Relaxed structures: WMoSSe3

One point defect at a time was put into WMoSSe3: W vacancy; S interstitial. The perfect cell has 24 atoms. Its lattice was held, and the atoms relaxed.

A neutral W vacancy in WMoSSe3 (R3m), 24-atom cell, spin-polarized, relaxed in r2SCAN+D3(BJ):
{"group": "R3m", "cell": {"a": 6.537, "c": 38.52}, "sites": [["Mo", "3a", 0, 0, 0.6638], ["Mo", "9b", 0.1667, 0.3334, 0.9973], ["S", "3a", 0, 0, 0.2915], ["S", "9b", 0.1667, 0.3333, 0.6247], ["Se", "3a", 0, 0, 0.3743], ["Se", "3a", 0, 0, 0.7927], ["Se", "3a", 0, 0, 0.8763], ["Se", "9b", 0.0003, 0.5001, 0.3742], ["Se", "9b", 0.0032, 0.5016, 0.8779], ["Se", "9b", 0.0036, 0.5018, 0.7911], ["W", "9b", 0.0145, 0.5072, 0.1678]]}

A neutral W vacancy in WMoSSe3 (R3m), 24-atom cell, spin-polarized, relaxed in rVV10:
{"group": "R3m", "cell": {"a": 6.643, "c": 38.771}, "sites": [["Mo", "3a", 0, 0, 0.6637], ["Mo", "9b", 0.1667, 0.3334, 0.9971], ["S", "3a", 0, 0, 0.2911], ["S", "9b", 0, 0.5, 0.291], ["Se", "3a", 0, 0, 0.3747], ["Se", "3a", 0, 0, 0.7925], ["Se", "3a", 0, 0, 0.8768], ["Se", "9b", 0.0003, 0.5002, 0.3746], ["Se", "9b", 0.0035, 0.5017, 0.7905], ["Se", "9b", 0.0047, 0.5024, 0.8784], ["W", "9b", 0.0152, 0.5076, 0.1679]]}

A neutral S interstitial in WMoSSe3 (R3m), 24-atom cell, relaxed in r2SCAN+D3(BJ):
25
Lattice="6.5369 0 0 -3.2684 -5.6611 0 3.2684 1.887 -12.8401" pbc="T T T"
W 1.574 -2.774 -12.646
W 4.845 -2.742 -12.62
W 3.233 0.043 -12.573
W 6.451 0.039 -12.62
Se 3.203 -1.85 -10.956
Se 6.489 -1.837 -10.968
Se 4.857 1.015 -10.956
Se 8.099 1.007 -10.97
S 1.632 -2.807 -8.357
S 4.866 -2.811 -8.368
S 3.242 0.037 -8.402
S 6.521 0.056 -8.368
Mo -0.019 -3.714 -6.896
Mo 1.592 -0.923 -6.896
Mo 4.905 -0.922 -6.917
Mo 3.253 -3.743 -6.83
S 3.239 0.04 -5.542
Se 1.602 -2.79 -5.165
Se 4.904 -2.782 -5.18
Se 6.514 0.008 -5.18
Se 3.754 -0.258 -3.506
Se 3.206 -3.715 -1.49
Se -0.058 -3.681 -1.447
Se 1.544 -0.907 -1.447
Se 4.876 -0.906 -1.329

A neutral S interstitial in WMoSSe3 (R3m), 24-atom cell, relaxed in rVV10:
25
Lattice="6.6434 0 0 -3.3217 -5.7534 0 3.3217 1.9178 -12.9237" pbc="T T T"
W 1.606 -2.822 -12.739
W 4.931 -2.782 -12.707
W 3.301 0.035 -12.658
W 6.555 0.032 -12.707
Se 3.259 -1.885 -11.013
Se 6.602 -1.871 -11.024
Se 4.943 1.031 -11.013
Se 8.238 1.02 -11.033
S 3.286 0.043 -8.468
S 4.936 -2.851 -8.427
S 1.653 -2.849 -8.415
S 6.618 0.062 -8.427
Mo 4.977 -0.933 -6.964
Mo -0.028 -3.766 -6.943
Mo 3.298 -3.799 -6.867
Mo 1.606 -0.935 -6.943
S 3.276 0.049 -5.585
Se 1.618 -2.829 -5.171
Se 4.976 -2.82 -5.187
Se 6.611 0.011 -5.187
Se 3.842 -0.278 -3.516
Se 3.264 -3.779 -1.532
Se -0.052 -3.744 -1.488
Se 1.575 -0.926 -1.488
Se 4.967 -0.927 -1.339
